Relaxed structures: Mo3N2

Films of Mo3N2 with (10-11) faces were cut to different thicknesses. Each has the bulk's composition, and bare surfaces. The in-plane lattice was held at the bulk's, and all atoms relaxed.

Mo3N2 (R-3c), relaxed in PBEsol:
{"group": "R-3c", "cell": {"a": 4.991, "c": 15.472}, "sites": [["Mo", "18e", 0, 0.3317, 0.25], ["N", "12c", 0, 0, 0.1623]]}

The (10-11) surface of Mo3N2 (R-3c), 4.2 Å film, relaxed in r2SCAN:
10
Lattice="5.9692 0.0211 0 -2.1139 4.5361 0 0 0 16.4828" pbc="T T F"
N 0.885 0.608 6.758
Mo 0.374 4.003 6.897
N 2.393 3.729 7.297
Mo 5.106 1.272 7.36
Mo 1.881 1.944 8.002
Mo 4.108 3.608 8.481
Mo 0.883 4.279 9.122
N 3.596 1.822 9.186
Mo -0.355 1.527 9.586
N 1.249 0.386 9.725

The (10-11) surface of Mo3N2 (R-3c), 4.2 Å film, relaxed in PBEsol:
10
Lattice="5.9078 0 0 -2.1082 4.5238 0 0 0 16.4828" pbc="T T F"
N 0.848 0.574 6.775
Mo 0.337 3.967 6.885
N 2.34 3.713 7.295
Mo 5.02 1.241 7.37
Mo 1.865 1.917 8.009
Mo 4.043 3.589 8.473
Mo 0.888 4.265 9.113
N 3.567 1.794 9.188
Mo -0.337 1.539 9.598
N 1.26 0.408 9.708

The (10-11) surface of Mo3N2 (R-3c), 6.2 Å film, relaxed in r2SCAN:
15
Lattice="5.9692 0.0211 0 -2.1139 4.5361 0 0 0 18.5643" pbc="T T F"
N 0.702 0.467 6.638
Mo 0.117 3.728 6.852
Mo 4.957 1.174 7.394
N 2.09 3.729 7.486
Mo 1.798 1.715 7.884
Mo 4.185 3.776 8.439
N 3.675 1.825 8.944
Mo 1.134 4.257 9.282
N 1.362 0.747 9.62
Mo -0.46 1.611 10.125
Mo 2.654 2.114 10.681
N 0.924 3.186 11.078
Mo -1.078 3.883 11.17
Mo 4.307 0.16 11.712
N 4.314 2.15 11.926

The (10-11) surface of Mo3N2 (R-3c), 6.2 Å film, relaxed in PBEsol:
15
Lattice="5.9078 0 0 -2.1082 4.5238 0 0 0 18.5643" pbc="T T F"
N 0.692 0.454 6.65
Mo 0.116 3.717 6.846
Mo 4.891 1.168 7.389
N 2.067 3.709 7.489
Mo 1.782 1.699 7.895
Mo 4.113 3.748 8.441
N 3.646 1.799 8.952
Mo 1.109 4.23 9.282
N 1.34 0.724 9.612
Mo -0.453 1.62 10.123
Mo 2.615 2.088 10.67
N 0.892 3.162 11.076
Mo -1.086 3.889 11.175
Mo 4.249 0.137 11.718
N 4.27 2.121 11.914

The (10-11) surface of Mo3N2 (R-3c), 8.3 Å film, relaxed in r2SCAN:
20
Lattice="5.9692 0.0211 0 -2.1139 4.5361 0 0 0 20.6458" pbc="T T F"
N 0.767 0.488 6.643
Mo 0.238 3.822 6.834
Mo 5.048 1.222 7.342
N 2.222 3.75 7.481
Mo 1.846 1.767 7.885
Mo -1.724 3.699 8.388
N 3.753 1.767 8.981
Mo 1.202 4.241 9.278
N 1.365 0.613 9.642
Mo -0.379 1.68 9.968
Mo 2.522 2.079 10.678
N 0.779 3.146 11.004
Mo -1.172 4.054 11.368
N 4.36 2.014 11.665
Mo 3.867 0.061 12.257
Mo 0.297 1.993 12.761
N 5.891 0.031 13.165
Mo 3.065 2.559 13.304
Mo -0.208 4.474 13.812
N 1.376 3.271 14.002

The (10-11) surface of Mo3N2 (R-3c), 8.3 Å film, relaxed in PBEsol:
20
Lattice="5.9078 0 0 -2.1082 4.5238 0 0 0 20.6458" pbc="T T F"
N 0.745 0.465 6.671
Mo 0.208 3.784 6.834
Mo 4.961 1.209 7.341
N 2.169 3.731 7.474
Mo 1.822 1.749 7.903
Mo 4.154 3.709 8.415
N 3.706 1.747 8.974
Mo 1.165 4.221 9.276
N 1.34 0.603 9.645
Mo -0.386 1.669 9.985
Mo 2.494 2.066 10.661
N 0.768 3.132 11.001
Mo -1.165 4.039 11.369
N 4.31 1.989 11.672
Mo 3.862 0.027 12.231
Mo 0.286 1.987 12.742
N 5.847 0.004 13.172
Mo 3.055 2.526 13.305
Mo -0.208 4.476 13.812
N 1.363 3.27 13.975
